Relaxed structures: GaAlN2

The amount of C in GaAlN2 was varied, by putting it in place of one N atom (next to 6 Al) in cells of 32 and 8 atoms. In each cell the atoms and the lattice relaxed.

C substituting for N (next to 6 Al) in GaAlN2 (R-3m), 6.25% C, relaxed in PBEsol (VASP):
{"group": "R-3m", "cell": {"a": 5.856, "c": 28.905}, "sites": [["Al", "6c", 0, 0, 0.3738], ["Al", "18h", 0.0008, 0.5004, 0.6254], ["C", "3a", 0, 0, 0], ["Ga", "6c", 0, 0, 0.1241], ["Ga", "18h", 0.0012, 0.5006, 0.1241], ["N", "3b", 0, 0, 0.5], ["N", "6c", 0, 0, 0.2529], ["N", "9d", 0, 0.5, 0.5], ["N", "9e", 0, 0.5, 0], ["N", "18h", 0.0032, 0.5016, 0.252]]}

C substituting for N (next to 6 Al) in GaAlN2 (R-3m), 25% C, relaxed in PBEsol (VASP):
8
Lattice="-2.93 0 0 1.465 -2.5374 0 0 -1.6916 9.874" pbc="T T T"
N 0 0 0
Ga -1.465 -0.846 1.229
N 0 -1.692 2.472
Al -1.465 -2.537 3.63
C -1.465 -0.846 4.937
Al 0 -1.692 6.244
N -1.465 -2.537 7.402
Ga 0 -3.383 8.645

C substituting for N (next to 6 Al) in GaAlN2 (R-3m), 25% C, relaxed in r2SCAN (VASP):
8
Lattice="-2.9286 0 0 1.4643 -2.5363 0 0 -1.6908 9.8679" pbc="T T T"
N 0 0 0
Ga -1.464 -0.845 1.23
N 0 -1.691 2.473
Al -1.464 -2.536 3.626
C -1.464 -0.845 4.934
Al 0 -1.691 6.242
N -1.464 -2.536 7.394
Ga 0 -3.382 8.638
